Relaxed structures: CsSrBr3

One point defect at a time was put into CsSrBr3: Br vacancy; Xe interstitial. The perfect cell has 30 atoms. Its lattice was held, and the atoms relaxed.

CsSrBr3 (R-3), relaxed in r2SCAN (VASP):
{"group": "R-3", "cell": {"a": 8.152, "c": 23.517}, "sites": [["Br", "18f", 0.0129, 0.6046, 0.9239], ["Cs", "6c", 0, 0, 0.1371], ["Sr", "6c", 0, 0, 0.3395]]}

A neutral Br vacancy in CsSrBr3 (R-3), 30-atom cell, spin-polarized, relaxed in r2SCAN (VASP):
29
Lattice="-8.1517 0 0 -4.0759 -7.0596 0 0 0 23.517" pbc="T T T"
Sr -4.078 -2.344 0.159
Br -8.981 -6.96 1.796
Br -5.792 -4.263 1.807
Br -9.707 -2.863 1.799
Cs -4.101 -7.05 3.302
Cs -8.165 -4.697 4.652
Br -3.284 -4.793 6.142
Br -6.68 -1.789 6.142
Br -2.435 -0.455 6.132
Sr -4.175 -2.382 7.777
Sr -4.173 -7.005 8.08
Br -1.802 -1.914 9.706
Br -5.747 -0.609 9.756
Cs -7.968 -4.716 10.872
Cs -4.033 -2.368 12.545
Br -6.508 -6.484 13.789
Br -10.421 -5.23 13.764
Br -7.377 -2.451 13.789
Sr -8.101 -0.003 15.459
Sr -8.116 -4.711 15.734
Br -9.814 -6.645 17.393
Br -5.575 -5.199 17.372
Br -8.958 -2.264 17.378
Cs -4.048 -2.351 18.926
Cs -12.214 -7.056 20.228
Br -2.525 -4.19 21.745
Br -6.439 -2.774 21.736
Br -3.243 -0.083 21.747
Sr -8.15 -4.699 23.392

A neutral Br vacancy in CsSrBr3 (R-3), 30-atom cell, spin-polarized, relaxed in PBEsol (VASP):
29
Lattice="-8.0535 0 0 -4.0268 -6.9746 0 0 0 23.1758" pbc="T T T"
Sr -4.026 -2.317 0.163
Br -8.879 -6.865 1.772
Br -5.727 -4.223 1.786
Br -9.574 -2.829 1.779
Cs -4.047 -6.963 3.253
Cs -8.067 -4.643 4.574
Br -3.24 -4.748 6.049
Br -6.605 -1.778 6.042
Br -2.389 -0.433 6.031
Sr -4.111 -2.342 7.647
Sr -4.108 -6.938 7.967
Br -1.786 -1.89 9.574
Br -5.663 -0.613 9.618
Cs -7.908 -4.661 10.734
Cs -3.99 -2.341 12.366
Br -6.447 -6.404 13.584
Br -10.296 -5.153 13.563
Br -7.286 -2.43 13.586
Sr -8.01 -0.002 15.231
Sr -8.021 -4.652 15.522
Br -5.504 -5.141 17.137
Br -8.85 -2.225 17.144
Br -9.71 -6.565 17.157
Cs -4.002 -2.319 18.646
Cs -12.066 -6.97 19.938
Br -2.501 -4.132 21.413
Br -6.35 -2.732 21.407
Br -3.198 -0.094 21.419
Sr -8.05 -4.642 23.036

A neutral Xe interstitial in CsSrBr3 (R-3), 30-atom cell, relaxed in r2SCAN (VASP):
31
Lattice="-8.1517 0 0 -4.0759 -7.0596 0 0 0 23.517" pbc="T T T"
Sr -8.16 -4.554 0.07
Sr -4.085 -2.201 0.374
Br -8.835 -6.816 2.017
Br -5.867 -4.004 2.019
Br -9.785 -2.843 2.018
Cs -4.087 -6.908 3.016
Cs -8.164 -4.554 4.832
Br -3.416 -4.645 5.829
Br -6.54 -1.561 5.831
Br -2.305 -0.395 5.831
Sr -4.086 -2.2 7.474
Sr -4.085 -6.906 7.778
Br -5.001 -4.459 9.375
Br -1.668 -1.868 9.373
Br -5.581 -0.273 9.374
Cs -8.154 -4.553 11.038
Cs -4.084 -2.2 12.055
Br -6.443 -6.23 13.782
Br -10.434 -5.183 13.788
Br -7.521 -2.257 13.791
Sr -4.06 -6.912 15.594
Xe -4.038 -2.197 15.683
Sr -8.135 -4.559 15.772
Br -9.914 -6.288 17.58
Br -5.746 -5.228 17.574
Br -8.737 -2.154 17.583
Cs -4.083 -2.201 19.311
Cs -4.077 -6.907 20.328
Br -7.237 -7.002 21.993
Br -2.587 -4.126 21.992
Br -6.5 -2.535 21.991

A neutral Xe interstitial in CsSrBr3 (R-3), 30-atom cell, relaxed in PBEsol (VASP):
31
Lattice="-8.0535 0 0 -4.0268 -6.9746 0 0 0 23.1758" pbc="T T T"
Sr -8.064 -4.5 0.048
Sr -4.037 -2.175 0.374
Br -8.74 -6.722 1.99
Br -5.803 -3.971 1.992
Br -9.652 -2.805 1.991
Cs -4.039 -6.824 2.987
Cs -8.068 -4.499 4.748
Br -3.368 -4.601 5.743
Br -6.481 -1.545 5.745
Br -2.275 -0.376 5.743
Sr -4.04 -2.173 7.36
Sr -4.04 -6.823 7.686
Br -4.948 -4.391 9.252
Br -1.662 -1.853 9.252
Br -5.504 -0.272 9.251
Cs -8.058 -4.496 10.886
Cs -4.038 -2.171 11.88
Br -6.384 -6.173 13.578
Br -10.308 -5.095 13.587
Br -7.396 -2.243 13.591
Sr -4.008 -6.832 15.358
Xe -3.973 -2.17 15.454
Sr -8.033 -4.506 15.554
Br -9.787 -6.244 17.327
Br -5.648 -5.146 17.32
Br -8.651 -2.119 17.333
Cs -4.039 -2.174 19.029
Cs -4.028 -6.823 20.026
Br -7.15 -6.93 21.659
Br -2.569 -4.07 21.658
Br -6.413 -2.497 21.659
